Relaxed structures: ZrZn2Ga

One point defect at a time was put into ZrZn2Ga: Ga vacancy; Zn-on-Ga antisite; Zn-on-Zr antisite. The perfect cell has 32 atoms. Its lattice was held, and the atoms relaxed.

A neutral Ga vacancy in ZrZn2Ga (P4/mmm), 32-atom cell, relaxed in PBEsol (VASP):
{"group": "I4/mmm", "cell": {"a": 11.208, "c": 8.181}, "sites": [["Ga", "2b", 0, 0, 0.5], ["Ga", "4c", 0, 0.5, 0], ["Ga", "8h", 0.249, 0.249, 0], ["Zn", "16k", 0.1241, 0.3759, 0.25], ["Zn", "16m", 0.1229, 0.1229, 0.2489], ["Zr", "8i", 0, 0.2486, 0], ["Zr", "8j", 0, 0.25, 0.5]]}

A neutral Zn-on-Ga antisite in ZrZn2Ga (P4/mmm), 32-atom cell, relaxed in PBEsol (VASP):
{"group": "I4/mmm", "cell": {"a": 11.208, "c": 8.181}, "sites": [["Ga", "2b", 0, 0, 0.5], ["Ga", "4c", 0, 0.5, 0], ["Ga", "8h", 0.2499, 0.2499, 0], ["Zn", "2a", 0, 0, 0], ["Zn", "16k", 0.1255, 0.3745, 0.25], ["Zn", "16m", 0.1232, 0.1232, 0.2469], ["Zr", "8i", 0, 0.2522, 0], ["Zr", "8j", 0, 0.2498, 0.5]]}

A neutral Zn-on-Zr antisite in ZrZn2Ga (P4/mmm), 32-atom cell, relaxed in PBEsol (VASP):
{"group": "I4/mmm", "cell": {"a": 11.208, "c": 8.181}, "sites": [["Ga", "8i", 0, 0.2483, 0], ["Ga", "8j", 0, 0.2502, 0.5], ["Zn", "2a", 0, 0, 0], ["Zn", "16k", 0.1255, 0.3745, 0.25], ["Zn", "16m", 0.1232, 0.1232, 0.2437], ["Zr", "2b", 0, 0, 0.5], ["Zr", "4c", 0, 0.5, 0], ["Zr", "8h", 0.2476, 0.2476, 0.5]]}
